Relaxed structures: In8Te2Se5S

A uniaxial stress strained a sheet of In8Te2Se5S in its plane, at right angles to a shortest lattice vector. Positive strain is tensile. The atoms and the rest of the lattice relaxed, so that the only stress is the imposed one.

A sheet of In8Te2Se5S, relaxed in PBEsol (VASP):
16
Lattice="0 4.0576 0 -14 0 0 0 0 18.7095" pbc="T T F"
Te -13.968 0 6.527
Se -6.978 0 6.644
Se -10.414 2.029 6.715
Se -3.537 2.029 6.679
In -4.678 0 7.937
In -8.081 2.029 7.938
In -11.552 0 7.989
In -1.24 2.029 7.991
In -4.717 0 10.71
In -8.057 2.029 10.713
In -11.538 0 10.765
In -1.262 2.029 10.757
S -6.982 0 11.826
Se -10.355 2.029 12.007
Se -3.604 2.029 12.001
Te -13.973 0 12.215

A sheet of In8Te2Se5S, -3% uniaxial strain in its plane, at right angles to a shortest lattice vector, relaxed in PBEsol (VASP):
16
Lattice="0 4.0961 0 -13.58 0 0 0 0 18.7095" pbc="T T F"
Te -13.566 0 6.494
Se -6.787 0 6.621
Se -10.125 2.048 6.704
Se -3.443 2.048 6.661
In -4.519 0 7.935
In -7.818 2.048 7.937
In -11.198 0 7.995
In -1.174 2.048 7.991
In -4.555 0 10.705
In -7.8 2.048 10.709
In -11.184 0 10.77
In -1.197 2.048 10.757
S -6.791 0 11.841
Se -10.061 2.048 12.028
Se -3.514 2.048 12.014
Te -13.574 0 12.252

A sheet of In8Te2Se5S, -1.5% uniaxial strain in its plane, at right angles to a shortest lattice vector, relaxed in PBEsol (VASP):
16
Lattice="0 4.0755 0 -13.79 0 0 0 0 18.7095" pbc="T T F"
Te -13.768 0 6.511
Se -6.882 0 6.633
Se -10.27 2.038 6.709
Se -3.49 2.038 6.668
In -4.598 0 7.936
In -7.95 2.038 7.938
In -11.376 0 7.992
In -1.209 2.038 7.991
In -4.634 0 10.707
In -7.929 2.038 10.711
In -11.361 0 10.767
In -1.23 2.038 10.757
S -6.885 0 11.833
Se -10.208 2.038 12.018
Se -3.558 2.038 12.009
Te -13.773 0 12.234

A sheet of In8Te2Se5S, +1.5% uniaxial strain in its plane, at right angles to a shortest lattice vector, relaxed in PBEsol (VASP):
16
Lattice="0 4.0415 0 -14.21 0 0 0 0 18.7095" pbc="T T F"
Te -14.17 0 6.546
Se -7.075 0 6.656
Se -10.561 2.021 6.722
Se -3.585 2.021 6.689
In -4.758 0 7.937
In -8.212 2.021 7.938
In -11.728 0 7.987
In -1.273 2.021 7.991
In -4.796 0 10.713
In -8.183 2.021 10.714
In -11.712 0 10.764
In -1.294 2.021 10.758
S -7.078 0 11.816
Se -10.501 2.021 11.996
Se -3.651 2.021 11.994
Te -14.173 0 12.196

A sheet of In8Te2Se5S, +3% uniaxial strain in its plane, at right angles to a shortest lattice vector, relaxed in PBEsol (VASP):
16
Lattice="0 4.0272 0 -14.42 0 0 0 0 18.7095" pbc="T T F"
Te -14.373 0 6.563
Se -7.172 0 6.669
Se -10.708 2.014 6.731
Se -3.634 2.014 6.699
In -4.835 0 7.938
In -8.342 2.014 7.938
In -11.904 0 7.985
In -1.304 2.014 7.99
In -4.875 0 10.714
In -8.31 2.014 10.715
In -11.886 0 10.763
In -1.323 2.014 10.758
S -7.175 0 11.805
Se -10.649 2.014 11.986
Se -3.699 2.014 11.984
Te -14.374 0 12.177

A sheet of In8Te2Se5S, +3% uniaxial strain in its plane, at right angles to a shortest lattice vector, other dimensions held, relaxed in PBEsol (VASP):
16
Lattice="0 4.0577 0 -14.42 0 0 0 0 18.7095" pbc="T T F"
Te -14.376 0 6.571
Se -7.175 0 6.677
Se -10.71 2.029 6.739
Se -3.639 2.029 6.707
In -4.832 0 7.938
In -8.338 2.029 7.938
In -11.9 0 7.984
In -1.302 2.029 7.988
In -4.873 0 10.716
In -8.306 2.029 10.716
In -11.881 0 10.763
In -1.321 2.029 10.757
S -7.178 0 11.797
Se -10.651 2.029 11.978
Se -3.702 2.029 11.976
Te -14.377 0 12.167
